Computed properties of In5AlSb3As3 (P3m1)

This crystal was modelled from In5AlP3As3 (P3m1; itself made from InAs by substitution) by replacing P by Sb.

How was it computed?
The geometry is from r2SCAN (our DFT code, 500 eV cutoff) under symmetry constraints. Values from PBEsol (our DFT code) follow a separate relaxation.

Computing times, on virtual CPUs of a shared AMD EPYC server
Method | k-points | One run
r2SCAN (our DFT code) | 7×7×1 | 70 s on 1 CPU
PBEsol (our DFT code) | 7×7×1 | 50 s on 1 CPU
SCAN (VASP) | 7×7×1 | not given
TASK (VASP) | 7×7×1 | not given
r2SCANh (VASP) | 4×4×1 | not given
HSE06 (our DFT code) | 7×7×1 | 74 s on 4 CPUs
One run is the wall time to compute the 12-atom cell from scratch, at fixed geometry with those k-points, plus any analysis of its bands, orbitals and charges, which differs between methods.

For the thermal conductivity, force constants were fitted to randomly displaced supercells, with k-meshes of their own, for the phonons' Boltzmann equation with three-phonon, four-phonon and isotope scattering. The crystal is perfect, ordered and at its 0 K volume, and conduction and scattering by electrons are left out. With r2SCAN or PBEsol, half of about 90 measured crystals came within a fifth and nine in ten within a factor of 2, not counting the softest and most anharmonic, for which no value is given. Where a gap was too narrow for Born charges, long-range dipole forces are left out, which in tests changed a value by up to about 10%. A random alloy can conduct several times less than an ordered one, and tens of times less if its masses differ widely. A learned potential lacks long-range dipole forces, and is typically 10 to 25% from DFT.

Where are the atoms?
The crystal is trigonal (P3m1). Its primitive cell in POSCAR format:
In5AlSb3As3
1.0
4.4284 0 0
-2.2142 3.8351 0
0 0 21.758
Al Sb As In
1 3 3 5
Direct
0.6667 0.3333 0.7045
0 0 0.9854
0.3333 0.6667 0.1641
0.6667 0.3333 0.3429
0 0 0.5136
0.3333 0.6667 0.6744
0.6667 0.3333 0.8172
0.3333 0.6667 0.0346
0.6667 0.3333 0.2137
0 0 0.3924
0.3333 0.6667 0.5519
0 0 0.8552

What does the calculation predict?
Property | r2SCAN | PBEsol
Formation energy (eV/atom) | −0.297 | −0.123
Volume per atom (Å³) | 30.79 | 30.38
Mean lattice thermal conductivity at 300 K (W/(m K)) | 9.0 | 6.8
Bulk modulus (GPa) | n/a | 49

It has no band gap in r2SCAN. It has none in HSE06 either.

What is known of its stability?
At 0 K, r2SCAN finds no imaginary vibration at the zone centre.